Relaxed structures: GeO2

Biaxial strain was applied to GeO2 in the (001) plane. Positive strain is tensile. The atoms and the rest of the lattice relaxed, so that the only stress is the imposed one.

GeO2 (Cc), -1.5% biaxial strain in the (001) plane, relaxed in PBE (VASP):
{"group": "Cc", "cell": {"a": 5.12, "b": 8.897, "c": 8.7, "beta": 91.6}, "sites": [["Ge", "4a", 0.426, 0.1225, 0.1608], ["Ge", "4a", 0.4304, 0.2167, 0.79], ["O", "4a", 0.262, 0.3741, 0.7116], ["O", "4a", 0.2657, 0.2378, 0.2952], ["O", "4a", 0.3259, 0.1872, 0.978], ["O", "4a", 0.3328, 0.068, 0.6667]]}

GeO2 (Cc), -0.75% biaxial strain in the (001) plane, relaxed in PBE (VASP):
{"group": "Cc", "cell": {"a": 5.159, "b": 8.965, "c": 8.67, "beta": 91.48}, "sites": [["Ge", "4a", 0.0696, 0.2841, 0.7106], ["Ge", "4a", 0.074, 0.3768, 0.3385], ["O", "4a", 0.1617, 0.4333, 0.8332], ["O", "4a", 0.1742, 0.3132, 0.522], ["O", "4a", 0.2375, 0.2635, 0.2044], ["O", "4a", 0.2402, 0.1291, 0.7891]]}

GeO2 (Cc), +0.75% biaxial strain in the (001) plane, relaxed in PBE (VASP):
{"group": "Cc", "cell": {"a": 5.237, "b": 9.101, "c": 8.614, "beta": 91.22}, "sites": [["Ge", "4a", 0.4261, 0.1243, 0.1629], ["Ge", "4a", 0.4304, 0.2146, 0.7882], ["O", "4a", 0.2553, 0.3647, 0.7098], ["O", "4a", 0.2557, 0.2336, 0.2963], ["O", "4a", 0.3259, 0.1856, 0.9782], ["O", "4a", 0.3494, 0.0644, 0.6669]]}

GeO2 (Cc), +1.5% biaxial strain in the (001) plane, relaxed in PBE (VASP):
{"group": "Cc", "cell": {"a": 5.276, "b": 9.168, "c": 8.586, "beta": 91.06}, "sites": [["Ge", "4a", 0.4262, 0.1253, 0.1637], ["Ge", "4a", 0.4303, 0.2136, 0.7877], ["O", "4a", 0.2522, 0.2323, 0.2968], ["O", "4a", 0.2531, 0.3609, 0.7086], ["O", "4a", 0.3254, 0.1852, 0.9783], ["O", "4a", 0.3556, 0.0629, 0.6672]]}

GeO2 (Cc), +1.5% biaxial strain in the (001) plane, other dimensions held, relaxed in PBE (VASP):
{"group": "Cc", "cell": {"a": 5.276, "b": 9.168, "c": 8.64, "beta": 91.38}, "sites": [["Ge", "4a", 0.4259, 0.1267, 0.1635], ["Ge", "4a", 0.4304, 0.2121, 0.788], ["O", "4a", 0.2529, 0.2348, 0.2947], ["O", "4a", 0.2529, 0.3595, 0.7091], ["O", "4a", 0.3277, 0.1853, 0.9779], ["O", "4a", 0.353, 0.0611, 0.6691]]}
